Relaxed structures from a DFT study of Sn on Mo's site in MoS2 (R3m)

They can include metastable forms and reference structures, such as a clean host or a free molecule. Learned potentials proposed many of the starting structures, and made any amorphous part.

A periodic cell (Mo15S32Sn, charge +2, net moment 2 μB), relaxed in HSE06:
48
Lattice="6.3508 -3.6667 -6.1949 0 7.3333 -6.1949 6.3508 3.6667 6.1949" pbc="T T T"
S 6.359 -1.643 -7.755
S 4.757 0.986 -7.754
S 7.955 0.977 -7.757
S 3.202 3.64 -7.753
S 1.703 6.347 -7.76
S 10.981 6.333 -7.753
S 4.803 6.41 -7.752
S 7.89 6.394 -7.766
S 6.352 3.677 -7.735
Sn 6.352 -3.653 -6.19
Mo 4.752 -0.782 -6.2
Mo 7.989 -0.8 -6.2
Mo 3.176 1.834 -6.196
Mo 6.359 1.854 -6.197
Mo 1.656 4.503 -6.197
Mo 11.04 4.488 -6.198
Mo 4.769 4.585 -6.199
Mo 7.94 4.582 -6.198
Mo 3.283 7.321 -6.199
Mo 9.39 7.281 -6.203
S 6.352 3.68 -4.661
S 6.359 -1.641 -4.644
S 4.757 0.984 -4.639
S 7.956 0.975 -4.636
S 3.206 3.64 -4.64
S 9.495 3.63 -4.633
S 1.71 6.345 -4.633
S 10.973 6.329 -4.64
S 4.805 6.409 -4.643
S 7.892 6.395 -4.629
S 3.145 7.298 -1.565
S 3.183 1.839 -1.533
S 6.359 1.84 -1.548
S 9.554 1.823 -1.525
S 4.775 4.576 -1.541
S 7.936 4.569 -1.541
S 6.351 7.322 -1.526
Mo 6.366 0.007 -0.003
Mo 4.781 2.749 -0.002
Mo 7.946 2.739 -0.003
Mo 3.178 5.501 -0.002
Mo 6.359 5.485 -0.001
S 3.182 1.839 1.525
S 6.36 1.838 1.544
S 9.556 1.821 1.513
S 4.775 4.574 1.54
S 7.938 4.567 1.54
S 6.352 7.325 1.521

A periodic cell (Mo15S32Sn, charge +1, net moment 3 μB), relaxed in DD-RSH-CAM:
48
Lattice="6.3508 -3.6667 -6.1949 0 7.3333 -6.1949 6.3508 3.6667 6.1949" pbc="T T T"
S 6.354 -1.663 -7.763
S 4.757 0.971 -7.754
S 7.951 0.971 -7.754
S 3.215 3.637 -7.755
S 9.493 3.638 -7.755
S 1.719 6.34 -7.758
S 10.99 6.341 -7.758
S 4.81 6.405 -7.755
S 7.899 6.405 -7.755
S 6.354 3.671 -7.735
Sn 6.354 -3.654 -6.194
Mo 4.731 -0.806 -6.199
Mo 7.978 -0.806 -6.199
Mo 3.181 1.836 -6.198
Mo 6.355 1.847 -6.198
Mo 1.67 4.501 -6.198
Mo 11.039 4.501 -6.199
Mo 4.777 4.582 -6.198
Mo 7.933 4.582 -6.198
Mo 3.293 7.307 -6.198
Mo 9.417 7.308 -6.199
S 6.355 3.672 -4.66
S 6.355 -1.662 -4.637
S 4.757 0.971 -4.64
S 7.952 0.971 -4.64
S 3.217 3.636 -4.639
S 9.493 3.636 -4.639
S 1.724 6.337 -4.635
S 10.985 6.336 -4.635
S 4.811 6.404 -4.638
S 7.898 6.404 -4.638
S 3.179 1.842 -1.525
S 6.354 1.837 -1.545
S 9.528 1.842 -1.525
S 4.774 4.578 -1.541
S 7.934 4.578 -1.541
S 6.354 7.33 -1.524
Mo 6.354 0.001 -0.002
Mo 4.778 2.751 -0.002
Mo 7.931 2.751 -0.002
Mo 3.177 5.502 -0.003
Mo 6.354 5.49 -0.002
S 3.178 1.841 1.518
S 6.354 1.836 1.542
S 9.531 1.841 1.517
S 4.773 4.578 1.539
S 7.935 4.578 1.539
S 6.354 7.333 1.516

A periodic cell (Mo15S32Sn, net moment 2 μB), relaxed in DD-RSH-CAM:
48
Lattice="6.3508 -3.6667 -6.1949 0 7.3333 -6.1949 6.3508 3.6667 6.1949" pbc="T T T"
S 6.352 -1.645 -7.756
S 4.76 0.985 -7.755
S 7.949 0.984 -7.755
S 3.2 3.646 -7.752
S 1.702 6.339 -7.756
S 11.006 6.341 -7.756
S 4.806 6.403 -7.753
S 7.902 6.403 -7.753
S 6.354 3.679 -7.734
Mo 4.738 -0.789 -6.2
Mo 7.971 -0.79 -6.201
Mo 3.189 1.847 -6.198
Mo 9.521 1.847 -6.198
Mo 6.355 1.857 -6.199
Mo 4.771 4.584 -6.198
Mo 7.938 4.584 -6.198
Sn 0.004 7.324 -6.195
Mo 3.282 7.294 -6.198
Mo 9.426 7.294 -6.198
S 6.355 3.68 -4.662
S 6.353 -1.641 -4.644
S 4.761 0.985 -4.64
S 7.949 0.983 -4.641
S 3.203 3.645 -4.641
S 9.507 3.645 -4.641
S 1.705 6.337 -4.638
S 11.004 6.338 -4.638
S 4.807 6.402 -4.641
S 7.902 6.402 -4.64
S 3.157 7.313 -1.557
S 3.168 1.835 -1.52
S 6.354 1.837 -1.542
S 9.539 1.835 -1.52
S 4.765 4.574 -1.536
S 7.943 4.574 -1.536
S 6.353 7.299 -1.532
Mo 6.355 0.002 -0.002
Mo 4.773 2.746 -0.001
Mo 7.936 2.747 -0.001
Mo 6.355 5.48 0
Mo 4.735 8.152 -0.003
Mo 7.974 8.151 -0.002
S 3.166 1.835 1.512
S 6.354 1.836 1.54
S 9.543 1.835 1.512
S 4.763 4.573 1.536
S 7.946 4.573 1.536
S 6.354 7.301 1.526

A periodic cell (Mo15S32Sn, charge -1, net moment 1 μB), relaxed in DD-RSH-CAM:
48
Lattice="6.3508 -3.6667 -6.1949 0 7.3333 -6.1949 6.3508 3.6667 6.1949" pbc="T T T"
S 6.356 -1.647 -7.756
S 4.763 0.979 -7.761
S 7.943 0.974 -7.762
S 3.21 3.644 -7.762
S 9.49 3.64 -7.763
S 1.692 6.332 -7.759
S 11.007 6.324 -7.758
S 7.903 6.403 -7.761
S 6.351 3.681 -7.741
Mo 4.742 -0.801 -6.207
Mo 7.986 -0.809 -6.206
Mo 3.198 1.848 -6.204
Mo 9.504 1.848 -6.204
Mo 6.354 1.856 -6.206
Mo 4.767 4.584 -6.206
Mo 7.936 4.583 -6.205
Mo 6.356 7.319 -6.204
Mo 9.417 7.31 -6.207
S 6.355 -1.648 -4.659
S 6.351 3.681 -4.67
S 1.693 6.332 -4.652
S 11.005 6.324 -4.654
S 4.796 6.408 -4.653
S 4.763 0.978 -4.648
S 7.942 0.974 -4.646
S 3.212 3.643 -4.646
S 9.489 3.64 -4.644
S 7.905 6.403 -4.647
S 4.795 -0.924 -1.56
S 3.181 1.838 -1.535
S 6.354 1.834 -1.537
S 9.538 1.833 -1.53
S 4.759 4.583 -1.538
S 7.945 4.581 -1.538
S 6.352 7.312 -1.53
Mo 3.278 0 -0.01
Mo 7.945 2.748 -0.009
Mo 4.766 2.752 -0.007
Mo 6.354 5.486 -0.006
Mo 4.705 8.144 -0.01
Mo 7.996 8.151 -0.01
S 3.178 1.837 1.515
S 6.355 1.833 1.521
S 9.541 1.831 1.506
S 4.757 4.583 1.526
S 7.949 4.579 1.525
S 6.352 7.317 1.51
Sn 6.356 3.666 6.182

A periodic cell (Mo15S32Sn, charge -2), relaxed in DD-RSH-CAM:
48
Lattice="6.3508 -3.6667 -6.1949 0 7.3333 -6.1949 6.3508 3.6667 6.1949" pbc="T T T"
S 6.351 -1.679 -7.768
S 4.763 0.958 -7.77
S 7.939 0.958 -7.77
S 3.216 3.641 -7.769
S 9.487 3.642 -7.769
S 6.351 3.668 -7.751
S 1.7 6.337 -7.755
S 11.003 6.337 -7.756
S 4.798 6.405 -7.761
S 7.905 6.404 -7.761
Mo 3.205 1.846 -6.213
Mo 6.352 1.841 -6.215
Mo 9.499 1.846 -6.212
Mo 4.774 4.577 -6.213
Mo 7.93 4.577 -6.213
Mo 6.352 7.309 -6.21
S 6.352 -1.678 -4.658
S 4.765 0.96 -4.654
S 7.938 0.961 -4.654
S 3.218 3.639 -4.655
S 9.485 3.64 -4.654
S 6.351 3.668 -4.677
S 1.701 6.335 -4.666
S 11.002 6.335 -4.666
S 4.8 6.401 -4.659
S 7.904 6.402 -4.659
S 3.186 1.836 -1.535
S 6.351 1.829 -1.542
S 9.515 1.836 -1.535
S 4.758 4.585 -1.545
S 7.944 4.585 -1.545
S 6.351 7.32 -1.535
Mo 3.281 -0.004 -0.015
Mo 9.422 -0.004 -0.015
Mo 1.642 2.847 -0.016
Mo 4.767 2.752 -0.014
Mo 7.935 2.752 -0.014
Mo 11.06 2.847 -0.017
Mo 6.351 5.491 -0.014
Mo 4.701 8.152 -0.017
Mo 8.003 8.151 -0.017
S 3.184 1.835 1.504
S 6.351 1.828 1.515
S 9.518 1.835 1.503
S 4.755 4.586 1.517
S 7.947 4.586 1.517
S 6.351 7.324 1.499
Sn 6.351 3.684 6.178

A periodic cell (Mo15S32Sn, charge +2, net moment 2 μB), relaxed in DD-RSH-CAM:
48
Lattice="6.3508 -3.6667 -6.1949 0 7.3333 -6.1949 6.3508 3.6667 6.1949" pbc="T T T"
S 6.358 -1.639 -7.758
S 4.757 0.984 -7.753
S 7.955 0.978 -7.756
S 3.203 3.637 -7.753
S 1.71 6.343 -7.764
S 10.979 6.332 -7.758
S 4.805 6.409 -7.752
S 7.892 6.396 -7.764
S 6.352 3.678 -7.733
Sn 6.352 -3.654 -6.19
Mo 4.747 -0.789 -6.2
Mo 7.986 -0.801 -6.2
Mo 3.176 1.833 -6.196
Mo 6.359 1.852 -6.196
Mo 1.657 4.504 -6.197
Mo 11.041 4.492 -6.197
Mo 4.767 4.584 -6.199
Mo 7.942 4.583 -6.198
Mo 3.286 7.319 -6.2
Mo 9.395 7.29 -6.203
S 6.352 3.681 -4.662
S 6.358 -1.637 -4.642
S 4.756 0.982 -4.64
S 7.956 0.976 -4.637
S 3.206 3.638 -4.639
S 9.496 3.63 -4.633
S 1.717 6.341 -4.629
S 10.971 6.329 -4.635
S 4.807 6.408 -4.643
S 7.894 6.397 -4.631
S 3.147 7.298 -1.563
S 3.18 1.838 -1.534
S 6.357 1.841 -1.548
S 9.549 1.825 -1.529
S 4.774 4.575 -1.541
S 7.936 4.569 -1.541
S 6.352 7.323 -1.526
Mo 6.364 0.01 -0.003
Mo 4.777 2.747 -0.002
Mo 7.946 2.739 -0.003
Mo 3.179 5.5 -0.002
Mo 6.358 5.487 -0.001
S 3.179 1.838 1.525
S 6.359 1.84 1.544
S 9.552 1.823 1.517
S 4.775 4.574 1.54
S 7.936 4.567 1.54
S 6.352 7.326 1.521
